Relaxed structures: Y3RuO7

In Y3RuO7, one Ru atom in 4 was replaced by Co, Rh or Ir. All runs used one cell of 44 atoms, in which the atoms and the lattice relaxed.

Y3RuO7 (C2221), spin-polarized, not the ground state, relaxed in HSE06:
{"group": "C222_1", "cell": {"a": 7.425, "b": 10.383, "c": 7.327}, "sites": [["O", "4b", 0, 0.1298, 0.25], ["O", "4b", 0, 0.1384, 0.75], ["O", "4b", 0, 0.4332, 0.75], ["O", "8c", 0.1818, 0.3751, 0.0358], ["O", "8c", 0.1997, 0.3777, 0.4746], ["Ru", "4a", 0.0001, 0.5, 0], ["Y", "4a", 0.0285, 0, 0], ["Y", "8c", 0.2328, 0.2683, 0.7554]]}

Co substituting for Ru in Y3RuO7 (C2221), 1 in 4, spin-polarized, not the ground state, relaxed in r2SCAN:
{"group": "C2", "cell": {"a": 17.946, "b": 7.399, "c": 10.375, "beta": 125.21}, "sites": [["Co", "2b", 0, 0.2493, 0.5], ["O", "4c", 0.0131, 0.9494, 0.1369], ["O", "4c", 0.0135, 0.4433, 0.6325], ["O", "4c", 0.0172, 0.5605, 0.1419], ["O", "4c", 0.0195, 0.0853, 0.6425], ["O", "4c", 0.1217, 0.7523, 0.7599], ["O", "4c", 0.1228, 0.2499, 0.5572], ["O", "4c", 0.124, 0.748, 0.4936], ["O", "4c", 0.1254, 0.2512, 0.996], ["O", "4c", 0.1256, 0.7496, 0.059], ["O", "4c", 0.1258, 0.2478, 0.2635], ["O", "4c", 0.233, 0.9345, 0.3595], ["O", "4c", 0.2332, 0.4425, 0.8563], ["O", "4c", 0.2367, 0.051, 0.8608], ["O", "4c", 0.2377, 0.5484, 0.3594], ["Ru", "2a", 0, 0.7494, 0], ["Ru", "4c", 0.247, 0.2498, 0.7471], ["Y", "2a", 0, 0.2321, 0], ["Y", "2b", 0, 0.7083, 0.5], ["Y", "4c", 0.122, 0.0175, 0.3932], ["Y", "4c", 0.1224, 0.5162, 0.8899], ["Y", "4c", 0.1269, 0.4796, 0.3959], ["Y", "4c", 0.1272, 0.9845, 0.8963], ["Y", "4c", 0.2494, 0.769, 0.7493]]}

Co substituting for Ru in Y3RuO7 (C2221), 1 in 4, spin-polarized, not the ground state, relaxed in PBEsol (doubtful: the cells may be in different spin or electronic states, so their differences needn't come from the stated change):
{"group": "C2", "cell": {"a": 17.805, "b": 7.385, "c": 10.314, "beta": 125.32}, "sites": [["Co", "2b", 0, 0.2496, 0.5], ["O", "4c", 0.0119, 0.0522, 0.3911], ["O", "4c", 0.0134, 0.5499, 0.8904], ["O", "4c", 0.0178, 0.4207, 0.3921], ["O", "4c", 0.019, 0.9364, 0.8939], ["O", "4c", 0.1225, 0.2496, 0.6849], ["O", "4c", 0.1242, 0.7494, 0.4867], ["O", "4c", 0.1248, 0.2494, 0.2546], ["O", "4c", 0.1252, 0.7516, 0.7556], ["O", "4c", 0.1252, 0.75, 0.1906], ["O", "4c", 0.1257, 0.2517, 0.9877], ["O", "4c", 0.2316, 0.5677, 0.1057], ["O", "4c", 0.2323, 0.0635, 0.6067], ["O", "4c", 0.2377, 0.4507, 0.6145], ["O", "4c", 0.2378, 0.9512, 0.1156], ["Ru", "2a", 0, 0.7506, 0], ["Ru", "4c", 0.247, 0.2494, 0.7469], ["Y", "2a", 0, 0.2763, 0], ["Y", "2b", 0, 0.7901, 0.5], ["Y", "4c", 0.1204, 0.4807, 0.8464], ["Y", "4c", 0.1207, 0.984, 0.3539], ["Y", "4c", 0.126, 0.5143, 0.3606], ["Y", "4c", 0.1272, 0.0208, 0.8555], ["Y", "4c", 0.2497, 0.2235, 0.2495]]}

Co substituting for Ru in Y3RuO7 (C2221), 1 in 4, spin-polarized, not the ground state, relaxed in HSE06:
{"group": "C2", "cell": {"a": 17.878, "b": 7.443, "c": 10.302, "beta": 125.16}, "sites": [["Co", "2b", 0, 0.2365, 0.5], ["O", "4c", 0.0116, 0.548, 0.8862], ["O", "4c", 0.0134, 0.0566, 0.3917], ["O", "4c", 0.0165, 0.4282, 0.4073], ["O", "4c", 0.018, 0.9301, 0.8925], ["O", "4c", 0.1227, 0.2444, 0.6875], ["O", "4c", 0.1231, 0.7496, 0.4845], ["O", "4c", 0.1245, 0.2511, 0.2564], ["O", "4c", 0.1246, 0.7517, 0.7545], ["O", "4c", 0.1253, 0.2515, 0.9872], ["O", "4c", 0.1255, 0.7493, 0.1908], ["O", "4c", 0.2322, 0.569, 0.1057], ["O", "4c", 0.2329, 0.0641, 0.608], ["O", "4c", 0.2372, 0.4497, 0.6144], ["O", "4c", 0.2385, 0.9504, 0.1166], ["Ru", "2a", 0, 0.7493, 0], ["Ru", "4c", 0.2466, 0.2489, 0.7474], ["Y", "2a", 0, 0.282, 0], ["Y", "2b", 0, 0.7934, 0.5], ["Y", "4c", 0.1223, 0.983, 0.3534], ["Y", "4c", 0.1232, 0.4823, 0.8517], ["Y", "4c", 0.1277, 0.0193, 0.8587], ["Y", "4c", 0.1293, 0.5191, 0.3608], ["Y", "4c", 0.2499, 0.7232, 0.7497]]}

Rh substituting for Ru in Y3RuO7 (C2221), 1 in 4, spin-polarized, not the ground state, relaxed in r2SCAN:
{"group": "C2", "cell": {"a": 18.006, "b": 7.422, "c": 10.414, "beta": 125.25}, "sites": [["O", "4c", 0.0121, 0.0473, 0.3891], ["O", "4c", 0.0133, 0.5502, 0.891], ["O", "4c", 0.0164, 0.4367, 0.3896], ["O", "4c", 0.0176, 0.9368, 0.8932], ["O", "4c", 0.1248, 0.2498, 0.255], ["O", "4c", 0.1249, 0.2506, 0.6919], ["O", "4c", 0.125, 0.7495, 0.4873], ["O", "4c", 0.1252, 0.2502, 0.9873], ["O", "4c", 0.1252, 0.75, 0.1926], ["O", "4c", 0.1254, 0.7501, 0.7555], ["O", "4c", 0.2323, 0.0638, 0.6072], ["O", "4c", 0.2328, 0.5637, 0.1087], ["O", "4c", 0.2368, 0.9499, 0.1146], ["O", "4c", 0.2369, 0.4499, 0.614], ["Rh", "2b", 0, 0.2506, 0.5], ["Ru", "2a", 0, 0.7501, 0], ["Ru", "4c", 0.2486, 0.2499, 0.7483], ["Y", "2a", 0, 0.2717, 0], ["Y", "2b", 0, 0.7757, 0.5], ["Y", "4c", 0.1223, 0.9827, 0.3542], ["Y", "4c", 0.1229, 0.4832, 0.8545], ["Y", "4c", 0.1271, 0.5171, 0.3588], ["Y", "4c", 0.1272, 0.0174, 0.8585], ["Y", "4c", 0.2498, 0.2273, 0.2496]]}

Rh substituting for Ru in Y3RuO7 (C2221), 1 in 4, spin-polarized, not the ground state, relaxed in PBEsol (doubtful):
{"group": "C2", "cell": {"a": 17.876, "b": 7.388, "c": 10.354, "beta": 125.2}, "sites": [["O", "4c", 0.0115, 0.0452, 0.3879], ["O", "4c", 0.0134, 0.5489, 0.8912], ["O", "4c", 0.0161, 0.4396, 0.3888], ["O", "4c", 0.0187, 0.9359, 0.8938], ["O", "4c", 0.1245, 0.25, 0.2549], ["O", "4c", 0.125, 0.2507, 0.6923], ["O", "4c", 0.1251, 0.2499, 0.9874], ["O", "4c", 0.1252, 0.7498, 0.1934], ["O", "4c", 0.1258, 0.7499, 0.4887], ["O", "4c", 0.1259, 0.7499, 0.756], ["O", "4c", 0.2316, 0.0656, 0.6053], ["O", "4c", 0.232, 0.5636, 0.1081], ["O", "4c", 0.2366, 0.9506, 0.1143], ["O", "4c", 0.2372, 0.4512, 0.6144], ["Rh", "2b", 0, 0.2504, 0.5], ["Ru", "2a", 0, 0.7499, 0], ["Ru", "4c", 0.2485, 0.2499, 0.7481], ["Y", "2a", 0, 0.275, 0], ["Y", "2b", 0, 0.775, 0.5], ["Y", "4c", 0.1215, 0.9824, 0.3532], ["Y", "4c", 0.1225, 0.4825, 0.853], ["Y", "4c", 0.127, 0.5171, 0.3592], ["Y", "4c", 0.1275, 0.0177, 0.8575], ["Y", "4c", 0.2494, 0.2243, 0.2491]]}

Ir substituting for Ru in Y3RuO7 (C2221), 1 in 4, spin-polarized, not the ground state, relaxed in r2SCAN:
{"group": "C2", "cell": {"a": 18.013, "b": 7.414, "c": 10.419, "beta": 125.19}, "sites": [["Ir", "2b", 0, 0.25, 0.5], ["O", "4c", 0.0124, 0.0493, 0.3895], ["O", "4c", 0.0136, 0.5501, 0.8913], ["O", "4c", 0.015, 0.4438, 0.3907], ["O", "4c", 0.0172, 0.9373, 0.8926], ["O", "4c", 0.1245, 0.2505, 0.6924], ["O", "4c", 0.1246, 0.2502, 0.2552], ["O", "4c", 0.1251, 0.7498, 0.1932], ["O", "4c", 0.1251, 0.2495, 0.9875], ["O", "4c", 0.1252, 0.7502, 0.4877], ["O", "4c", 0.1254, 0.7495, 0.7556], ["O", "4c", 0.2326, 0.0635, 0.6072], ["O", "4c", 0.2335, 0.5617, 0.1101], ["O", "4c", 0.2365, 0.4502, 0.6139], ["O", "4c", 0.2367, 0.9491, 0.1142], ["Ru", "2a", 0, 0.7499, 0], ["Ru", "4c", 0.2491, 0.2499, 0.7486], ["Y", "2a", 0, 0.27, 0], ["Y", "2b", 0, 0.7622, 0.5], ["Y", "4c", 0.123, 0.9825, 0.3546], ["Y", "4c", 0.1239, 0.4834, 0.8568], ["Y", "4c", 0.1267, 0.5175, 0.3586], ["Y", "4c", 0.1271, 0.0162, 0.8591], ["Y", "4c", 0.2498, 0.2298, 0.2498]]}

Ir substituting for Ru in Y3RuO7 (C2221), 1 in 4, spin-polarized, not the ground state, relaxed in PBEsol (doubtful):
{"group": "C2", "cell": {"a": 17.898, "b": 7.381, "c": 10.359, "beta": 125.19}, "sites": [["Ir", "2b", 0, 0.25, 0.5], ["O", "4c", 0.012, 0.0476, 0.3887], ["O", "4c", 0.0135, 0.5485, 0.8913], ["O", "4c", 0.0152, 0.4442, 0.3901], ["O", "4c", 0.018, 0.9367, 0.893], ["O", "4c", 0.1244, 0.2507, 0.6925], ["O", "4c", 0.1245, 0.2502, 0.2552], ["O", "4c", 0.1251, 0.2494, 0.9878], ["O", "4c", 0.1252, 0.7497, 0.1944], ["O", "4c", 0.1254, 0.7503, 0.4884], ["O", "4c", 0.1256, 0.7495, 0.7558], ["O", "4c", 0.2321, 0.0642, 0.6058], ["O", "4c", 0.233, 0.5619, 0.1092], ["O", "4c", 0.2368, 0.9505, 0.1143], ["O", "4c", 0.2369, 0.4519, 0.6141], ["Ru", "2a", 0, 0.7497, 0], ["Ru", "4c", 0.2489, 0.2501, 0.7483], ["Y", "2a", 0, 0.2729, 0], ["Y", "2b", 0, 0.7646, 0.5], ["Y", "4c", 0.1224, 0.9821, 0.3536], ["Y", "4c", 0.1236, 0.4832, 0.8561], ["Y", "4c", 0.127, 0.5178, 0.3586], ["Y", "4c", 0.1276, 0.0165, 0.8589], ["Y", "4c", 0.2497, 0.2267, 0.2496]]}

Ir substituting for Ru in Y3RuO7 (C2221), 1 in 4, spin-polarized, not the ground state, relaxed in HSE06:
{"group": "C2", "cell": {"a": 17.938, "b": 7.431, "c": 10.391, "beta": 125.24}, "sites": [["Ir", "2b", 0, 0.2496, 0.5], ["O", "4c", 0.0118, 0.049, 0.3896], ["O", "4c", 0.0129, 0.5503, 0.8909], ["O", "4c", 0.0156, 0.4379, 0.3906], ["O", "4c", 0.0178, 0.9313, 0.8927], ["O", "4c", 0.1246, 0.2502, 0.255], ["O", "4c", 0.1247, 0.2505, 0.692], ["O", "4c", 0.1251, 0.2495, 0.987], ["O", "4c", 0.1251, 0.7498, 0.192], ["O", "4c", 0.1253, 0.7502, 0.4871], ["O", "4c", 0.1255, 0.7496, 0.7554], ["O", "4c", 0.2319, 0.0695, 0.606], ["O", "4c", 0.2328, 0.5676, 0.1089], ["O", "4c", 0.2373, 0.4501, 0.6149], ["O", "4c", 0.2374, 0.9492, 0.1152], ["Ru", "2a", 0, 0.7499, 0], ["Ru", "4c", 0.2493, 0.2499, 0.7488], ["Y", "2a", 0, 0.279, 0], ["Y", "2b", 0, 0.7716, 0.5], ["Y", "4c", 0.1223, 0.9825, 0.3542], ["Y", "4c", 0.1231, 0.4834, 0.8562], ["Y", "4c", 0.1273, 0.5174, 0.3596], ["Y", "4c", 0.1279, 0.0163, 0.86], ["Y", "4c", 0.2498, 0.2209, 0.2497]]}
